Computed properties of HfTiSiGe (P21/m)

The starting structure is that of TiSi (Pmm2), with 1/2 of the Si replaced by Ge and 1/2 of the Ti replaced by Hf in one ordered arrangement.

r2SCAN: meta-GGA DFT (VASP), gave the structure
PBEsol: plane-wave DFT (VASP), relaxed for itself
MACE-MPA-0: machine-learned potential, relaxed for itself

Computing times, on virtual CPUs of a shared Intel Xeon server
Method | k-points | One run
r2SCAN (VASP) | 7×9×5 | not given
r2SCAN (GPAW) | 7×9×5 | 3.1 min on 8 CPUs
PBEsol (VASP) | 7×9×5 | not given
MACE-MPA-0 | n/a | under 1 s on 1 CPU
One run is the wall time to compute the 8-atom cell from scratch, at fixed geometry with those k-points, plus any analysis of its bands, orbitals and charges, which differs between methods.

The density of states is a broadened average over interpolated bands, and can be 20% or more from the value at the Fermi level itself.

Formation energy (eV/atom): r2SCAN gives −0.735, PBEsol gives −0.778, MACE-MPA-0 gives −0.706
Volume per atom (Å³): r2SCAN gives 16.44, PBEsol gives 16.17, MACE-MPA-0 gives 16.56
Bulk modulus (GPa): MACE-MPA-0 gives 148
Density of states at E_F (states/eV per atom): r2SCAN gives 0.37, PBEsol gives 0.38
Highest phonon at Γ (cm⁻¹): PBEsol gives 437, MACE-MPA-0 gives 389

It has no band gap in r2SCAN, and the states at the Fermi level are mainly Ti d and Hf d.

At 0 K, PBEsol finds no imaginary vibration at the zone centre.

data_HfTiSiGe
_symmetry_space_group_name_H-M 'P21/m'
_symmetry_Int_Tables_number 11
_cell_length_a 5.179
_cell_length_b 3.694
_cell_length_c 7.338
_cell_angle_alpha 90
_cell_angle_beta 110.42
_cell_angle_gamma 90
loop_
_atom_site_label
_atom_site_fract_x
_atom_site_fract_y
_atom_site_fract_z
Si1 0.1577 0.75 0.0433
Ti1 0.2773 0.25 0.3097
Ge1 0.1872 0.75 0.536
Hf1 0.2939 0.25 0.8266